Relaxed structures: ScInAl2O6

In ScInAl2O6, every In atom was replaced by Ga, Y, La or Lu. Each began in the structure of ScInAl2O6, and the atoms and the lattice relaxed within its symmetry.

ScGaAl2O6 (P-3m1), relaxed in PBEsol (VASP):
{"group": "P-3m1", "cell": {"a": 3.146, "c": 11.64}, "sites": [["Al", "2d", "1/3", "2/3", 0.2525], ["Ga", "1b", 0, 0, 0.5], ["O", "2c", 0, 0, 0.2521], ["O", "2d", "1/3", "2/3", 0.09], ["O", "2d", "1/3", "2/3", 0.417], ["Sc", "1a", 0, 0, 0]]}

ScYAl2O6 (P-3m1), unstable to distortion according to a learned potential, relaxed in PBEsol (VASP):
{"group": "P-3m1", "cell": {"a": 3.33, "c": 11.451}, "sites": [["Al", "2d", "1/3", "2/3", 0.243], ["O", "2c", 0, 0, 0.2429], ["O", "2d", "1/3", "2/3", 0.0831], ["O", "2d", "1/3", "2/3", 0.4038], ["Sc", "1a", 0, 0, 0], ["Y", "1b", 0, 0, 0.5]]}

ScLaAl2O6 (P-3m1), unstable to distortion according to a learned potential, relaxed in PBEsol (VASP):
{"group": "P-3m1", "cell": {"a": 3.446, "c": 11.452}, "sites": [["Al", "2d", "1/3", "2/3", 0.234], ["La", "1b", 0, 0, 0.5], ["O", "2c", 0, 0, 0.2335], ["O", "2d", "1/3", "2/3", 0.0772], ["O", "2d", "1/3", "2/3", 0.3931], ["Sc", "1a", 0, 0, 0]]}

ScLuAl2O6 (P-3m1), unstable to distortion according to a learned potential, relaxed in PBEsol (VASP):
{"group": "P-3m1", "cell": {"a": 3.293, "c": 11.512}, "sites": [["Al", "2d", "1/3", "2/3", 0.2445], ["Lu", "1b", 0, 0, 0.5], ["O", "2c", 0, 0, 0.2444], ["O", "2d", "1/3", "2/3", 0.0844], ["O", "2d", "1/3", "2/3", 0.4053], ["Sc", "1a", 0, 0, 0]]}

ScGaAl2O6 (P-3m1), held on the lattice of ScInAl2O6, relaxed in PBEsol (VASP):
{"group": "P-3m1", "cell": {"a": 3.24, "c": 11.695}, "sites": [["Al", "2d", "1/3", "2/3", 0.2517], ["Ga", "1b", 0, 0, 0.5], ["O", "2c", 0, 0, 0.2512], ["O", "2d", "1/3", "2/3", 0.0886], ["O", "2d", "1/3", "2/3", 0.4173], ["Sc", "1a", 0, 0, 0]]}

ScGaAl2O6 (P-3m1), held on the lattice of ScInAl2O6, relaxed in r2SCAN (VASP):
{"group": "P-3m1", "cell": {"a": 3.24, "c": 11.703}, "sites": [["Al", "2d", "1/3", "2/3", 0.2525], ["Ga", "1b", 0, 0, 0.5], ["O", "2c", 0, 0, 0.2521], ["O", "2d", "1/3", "2/3", 0.0898], ["O", "2d", "1/3", "2/3", 0.4175], ["Sc", "1a", 0, 0, 0]]}
